Y2Sc3In2N7 (R3m)

The starting structure is that of ScN (Fm-3m), with 2/7 of the Sc replaced by In and 2/7 of the Sc replaced by Y in one ordered arrangement.

Structure relaxed by PBEsol in the program VASP. Relaxed separately: the machine-learned potential PET-OMat-S+D3(BJ).

Computing times, on virtual CPUs of a shared server
Method | k-points | One run
PBEsol (VASP) | 9×9×9 | 3.3 min on 6 CPUs
PET-OMat-S+D3(BJ) | n/a | under 1 s on 1 CPU
One run is the wall time to compute the 14-atom cell from scratch, at fixed geometry with those k-points, plus any analysis of its bands, orbitals and charges, which differs between methods.

Property | PBEsol | PET-OMat-S+D3(BJ)
Band gap (eV) | 0.79 | n/a
Formation energy (eV/atom) | −1.352 | −1.395
Volume per atom (Å³) | 12.46 | 12.53
Bulk modulus (GPa) | n/a | 180
Harmonic-mean electron mass (m_e) | 0.433 | n/a
Harmonic-mean hole mass (m_e) | 0.42 | n/a

In PBEsol the gap is indirect; the valence edge is mainly N p; the conduction edge is mainly Sc d and Y d.

At 0 K, PET-OMat-S+D3(BJ) finds no imaginary vibration in a supercell of 56 atoms.

The crystal is trigonal (R3m). Its primitive cell in extended XYZ format, in Å:
14
Lattice="1.6487 -2.8556 0 1.6487 2.8556 0 -1.6487 -0.9519 18.5221" pbc="T T T"
N 1.649 0.952 1.29
N 0 0 3.996
N 1.649 -0.952 6.488
N 0 -1.904 9.339
N 0 0 11.829
N 1.649 -0.952 14.526
N 0 -1.904 17.321
Sc 0 0 0.09
Sc 1.649 0.952 5.217
Sc 1.649 -0.952 10.628
Y 0 0 7.923
Y 0 0 15.902
In 1.649 -0.952 2.653
In 0 -1.904 13.192

Y has 6 N at 2.35 to 2.38 Å; Sc has 6 N at 2.25 to 2.30 Å; In has 6 N at 2.32 to 2.34 Å.